In6BiPt3 (Cm)

In6BiPt3 was derived from In3Sb2 (P-3m1) by replacing Sb by Bi, then replacing 75% of the Bi by Pt in an ordered pattern.

We optimised the atoms and lattice with plane-wave r2SCAN, keeping the symmetry. For comparison we relaxed it with the hybrid HSE06, PBEsol and the machine-learned potential PET-OMat-S.

Computing times, on virtual CPUs of a shared AMD EPYC server
Method | k-points | One run
r2SCAN | 9×9×9 | 6.1 min on 2 CPUs
PBEsol | 9×9×9 | 3.3 min on 2 CPUs
HSE06 | 9×9×9 | 2.5 min on 16 CPUs
PET-OMat-S | n/a | under 1 s on 1 CPU
One run is the wall time to compute the 10-atom cell from scratch, at fixed geometry with those k-points, plus any analysis of its bands, orbitals and charges, which differs between methods.

An atom moved by 1.2 Å as the cell relaxed, so its bonds may not be those that it was built with. The cell's proportions changed by 38% as it relaxed. HSE06 tends to make a metal's bands too wide and its moments too large, so a GGA is often nearer to measurement. The density of states is a broadened average over interpolated bands, and can be 20% or more from the value at the Fermi level itself. The k-mesh alone changes the proportions of a cell here by 30.0%, so axial ratios and single lattice constants are uncertain by about that much.

The crystal is monoclinic (Cm). Its primitive cell in fractional coordinates:
a, b, c = 4.623, 8.049, 9.293 Å; α, β, γ = 132.17°, 75.6°, 90°
In 0.9372 0.9713 0.1257
In 0.4562 0.5634 0.0876
In 0.1399 0.1794 0.7202
In 0.7223 0.6467 0.5554
In 0.8009 0.8748 0.3981
In 0.4101 0.2378 0.1798
Pt 0.3376 0.0136 0.3249
Pt 0.9315 0.3887 0.1369
Pt 0.5968 0.107 0.8063
Bi 0.1675 0.5172 0.6651

Property | r2SCAN | HSE06 | PBEsol | PET-OMat-S
Formation energy (eV/atom) | −0.369 | −0.399 | −0.262 | −0.278
Volume per atom (Å³) | 24.15 | 24.05 | 23.46 | 25.04
Density of states within 0.4 eV of E_F (states/eV per atom) | 0.33 | 0.29 | 0.35 | n/a

It has no band gap in r2SCAN. It has none in HSE06 either.

At 0 K, r2SCAN finds no imaginary vibration at the zone centre, though PET-OMat-S finds almost no stiffness against one strain.